Relaxed structures: Mg2GeSiO6

In Mg2GeSiO6, one Ge atom in 4 was replaced by Fe, Sb or Bi. All runs used one cell of 40 atoms, in which the atoms and the lattice relaxed.

Fe substituting for Ge in Mg2GeSiO6 (R3), 1 in 4, spin-polarized, relaxed in PBE (VASP):
{"group": "R3", "cell": {"a": 9.791, "c": 13.75}, "sites": [["Fe", "3a", 0, 0, 0.8402], ["Ge", "9b", 0.1665, 0.8331, 0.1792], ["Mg", "3a", 0, 0, 0.3613], ["Mg", "3a", 0, 0, 0.6431], ["Mg", "9b", 0.0025, 0.5009, 0.641], ["Mg", "9b", 0.1669, 0.334, 0.6948], ["O", "9b", 0.0007, 0.8122, 0.4242], ["O", "9b", 0.0082, 0.1514, 0.2416], ["O", "9b", 0.009, 0.6518, 0.2423], ["O", "9b", 0.0151, 0.191, 0.5757], ["O", "9b", 0.0213, 0.8547, 0.0903], ["O", "9b", 0.0214, 0.3544, 0.0903], ["O", "9b", 0.1672, 0.1453, 0.7569], ["O", "9b", 0.1775, 0.4851, 0.573], ["Si", "3a", 0, 0, 0.1564], ["Si", "9b", 0.1667, 0.3343, 0.4905]]}

Sb substituting for Ge in Mg2GeSiO6 (R3), 1 in 4, spin-polarized, relaxed in PBE (VASP):
{"group": "R3", "cell": {"a": 9.938, "c": 13.757}, "sites": [["Ge", "9b", 0.1652, 0.8318, 0.1788], ["Mg", "3a", 0, 0, 0.3616], ["Mg", "3a", 0, 0, 0.6424], ["Mg", "9b", 0.003, 0.4996, 0.3627], ["Mg", "9b", 0.1694, 0.8279, 0.9753], ["O", "9b", 0.0095, 0.6502, 0.2406], ["O", "9b", 0.0096, 0.1795, 0.5723], ["O", "9b", 0.0122, 0.1513, 0.2403], ["O", "9b", 0.0197, 0.8539, 0.0887], ["O", "9b", 0.0264, 0.3569, 0.0894], ["O", "9b", 0.1463, 0.6669, 0.0886], ["O", "9b", 0.1494, 0.457, 0.5779], ["O", "9b", 0.1742, 0.1461, 0.7569], ["Sb", "3a", 0, 0, 0.8589], ["Si", "3a", 0, 0, 0.1546], ["Si", "9b", 0.0091, 0.5019, 0.1561]]}

Bi substituting for Ge in Mg2GeSiO6 (R3), 1 in 4, spin-polarized, relaxed in PBE (VASP):
{"group": "R3", "cell": {"a": 9.985, "c": 13.754}, "sites": [["Bi", "3a", 0, 0, 0.8672], ["Ge", "9b", 0.1655, 0.8315, 0.1787], ["Mg", "3a", 0, 0, 0.3617], ["Mg", "3a", 0, 0, 0.645], ["Mg", "9b", 0.0053, 0.501, 0.3638], ["Mg", "9b", 0.171, 0.8261, 0.9755], ["O", "9b", 0.0089, 0.1767, 0.5713], ["O", "9b", 0.0091, 0.6502, 0.2396], ["O", "9b", 0.0137, 0.1514, 0.2398], ["O", "9b", 0.0192, 0.8541, 0.0876], ["O", "9b", 0.0276, 0.3574, 0.0895], ["O", "9b", 0.1417, 0.4481, 0.5799], ["O", "9b", 0.1478, 0.6679, 0.088], ["O", "9b", 0.1797, 0.1474, 0.7553], ["Si", "3a", 0, 0, 0.1538], ["Si", "9b", 0.0113, 0.5032, 0.1551]]}
